Bi3SbSe6 (R-3m)

Bi3SbSe6 was modelled from Bi3SbTe6 (Pm; itself made from Bi2Te3 by substitution) by rearranging the Sb and Bi atoms into a pattern of space group R-3m, then replacing Te by Se.

Structure relaxed by PBE+D3(BJ) in our DFT code. Also run on that structure: r2SCAN+D3(BJ) (VASP). Relaxed separately: the machine-learned potential MACE-MPA-0+D3(BJ).

Computing times, on virtual CPUs of a shared Intel Xeon (Granite Rapids) server
Method | k-points | One run
PBE+D3(BJ) (our DFT code) | 3×3×3 | 3 min on 1 CPU
r2SCAN+D3(BJ) (VASP) | 3×3×3 | not given
MACE-MPA-0+D3(BJ) | n/a | under 1 s on 1 CPU
One run is the wall time to compute the 20-atom cell from scratch, at fixed geometry with those k-points, plus any analysis of its bands, orbitals and charges, which differs between methods.

Spin-orbit coupling is left out of the properties listed below, though the crystal holds Bi.

Trigonal, R-3m (No. 166, hexagonal axes), with a = 8.229 Å, c = 28.335 Å
Sb 6c (0, 0, 0.3998)
Bi 18h (0.3350, 0.1675, 0.0675)
Se 18h (0.1720, 0.3440, 0.1220), 9e (0, 1/2, 0), 6c (0, 0, 0.2089), 3a (0, 0, 0)

Band gap (eV): PBE+D3(BJ) gives 0.02, r2SCAN+D3(BJ) gives 0.24
Formation energy (eV/atom): PBE+D3(BJ) gives −0.368, MACE-MPA-0+D3(BJ) gives −0.415
Volume per atom (Å³): PBE+D3(BJ) gives 27.70, MACE-MPA-0+D3(BJ) gives 27.79
Bulk modulus (GPa): PBE+D3(BJ) gives 39, MACE-MPA-0+D3(BJ) gives 37
Shear modulus (GPa): PBE+D3(BJ) gives 24, MACE-MPA-0+D3(BJ) gives 16
Highest TO phonon at Γ (cm⁻¹): PBE+D3(BJ) gives 187, MACE-MPA-0+D3(BJ) gives 195

The PBE+D3(BJ) gap is so narrow that the bands may be crossed or inverted.

The measured lattice constant c is 28.669 Å (Devidas et al., 2016), while PBE+D3(BJ) gives 28.335 Å.

At 0 K, PBE+D3(BJ) finds no imaginary vibration at the zone centre.